BiSb3STe5 (Cm)

The starting structure is that of Sb2Te3 (C2/m), with 1/6 of the Te replaced by S and 1/4 of the Sb replaced by Bi in one ordered arrangement.

How was it computed?
We optimised the atoms and lattice with plane-wave PBE+D3(BJ), keeping the symmetry.

Computing times, on virtual CPUs of a shared Intel Xeon (Granite Rapids) server
Method | k-points | One run
PBE+D3(BJ) | 7×7×3 | 4.3 min on 2 CPUs
One run is the wall time to compute the 10-atom cell from scratch, at fixed geometry with those k-points, plus any analysis of its bands, orbitals and charges, which differs between methods.

Spin-orbit coupling is left out of the properties listed below, though the crystal holds Bi and Te. The formation energy's elemental references include the S8 molecule.

Where are the atoms?
The crystal is monoclinic (Cm). Its primitive cell in extended XYZ format, in Å:
10
Lattice="7.5179 -2.0936 0.0361 7.5179 2.0936 0.0361 -0.9047 0 9.6962" pbc="T T T"
S 1.893 0 6.388
Sb 14.612 0 2.192
Sb -0.317 0 7.598
Sb 10.724 0 7.743
Te 12.168 0 3.712
Te 5.84 0 6.097
Te 8.361 0 3.723
Te 8.57 0 9.642
Te 4.596 0 9.558
Bi 3.304 0 1.887

Bi has 5 Te at 2.99 to 3.18 Å.

What does the calculation predict?
Property | PBE+D3(BJ)
Band gap (eV) | 0.07
Formation energy (eV/atom) | −0.123
Volume per atom (Å³) | 30.54